CaNbNO2 (I4cm)

This crystal was derived from SrNbNO2 (I4cm) by replacing Sr by Ca.

How was it computed?
HSE06: hybrid DFT (our DFT code), gave the structure
r2SCAN: meta-GGA DFT (our DFT code), relaxed for itself
SevenNet-0: machine-learned potential, relaxed for itself

Computing times, on virtual CPUs of a shared AMD EPYC server
Method | k-points | One run
HSE06 (our DFT code) | 6×6×6 | 90 s on 4 CPUs
r2SCAN (our DFT code) | 6×6×6 | 38 s on 1 CPU
SCAN (VASP) | 6×6×6 | not given
HISS (our DFT code) | 3×3×3 | 46 s on 1 CPU
SevenNet-0 | n/a | under 1 s on 1 CPU
PBEsol+DMFT (w2dynamics) | 8×8×8 | not given
One run is the wall time to compute the 10-atom cell from scratch, at fixed geometry with those k-points, plus any analysis of its bands, orbitals and charges, which differs between methods. Semilocal runs correct the energies, forces and stresses of HISS (our DFT code) for a coarse k-mesh, and a single run's time leaves them out. DMFT's k-points and times are for primitive cells, which can have fewer atoms, and one run covers its bands and all the iterations of its loop.

A machine-learned potential finds that this structure, once disturbed, distorts and gains at least 16 meV per atom.

Where are the atoms?
The crystal is tetragonal (I4cm). Its primitive cell in JSON:
{"lattice_angstrom": [[0.0, 4.2042, -3.8374], [0.0, 4.2042, 3.8374], [3.8374, -4.2042, 0.0]], "species": ["N", "N", "O", "O", "O", "O", "Ca", "Ca", "Nb", "Nb"], "fractional": [[0.0224, 0.0224, 0.0], [0.5224, 0.5224, 0.0], [0.95, 0.45, 0.8606], [0.45, 0.5895, 0.5], [0.5895, 0.0895, 0.1394], [0.0895, 0.95, 0.5], [0.0017, 0.5017, 0.5], [0.5017, 0.0017, 0.5], [0.2397, 0.2397, 0.0], [0.7397, 0.7397, 0.0]]}

What is known of its stability?
At 0 K, HSE06 finds it unstable, with imaginary vibration at the zone centre (down to 44i cm⁻¹), though PBEsol in the program VASP finds no imaginary vibration at the zone centre.

What does the calculation predict?
Property | HSE06 | r2SCAN | SevenNet-0
Band gap (eV) | 2.84 | 1.82 | n/a
Formation energy (eV/atom) | −2.340 | −2.515 | −2.208
Volume per atom (Å³) | 12.38 | 12.43 | 12.76

The hybrid HISS in our DFT code disagrees on the band gap, giving 3.59 eV. Dynamical mean-field theory (PBEsol+DMFT in w2dynamics; U = 3.1 eV and J = 0.48 eV on Nb d; a static U of 6 eV on N p and 8 eV on O p) describes the paramagnet at 600 K. Such results depend on U and J, and a gap is typically 0.6 eV off. The paramagnet is an insulator, whose states are 5% Nb d just below the gap and 90% just above. It has a gap of about 2.3 eV and no large unscreened d moment.

What has been measured?
A sample of this composition has been made, with a cell that fits Pnma (quoted by Xu et al., 2020).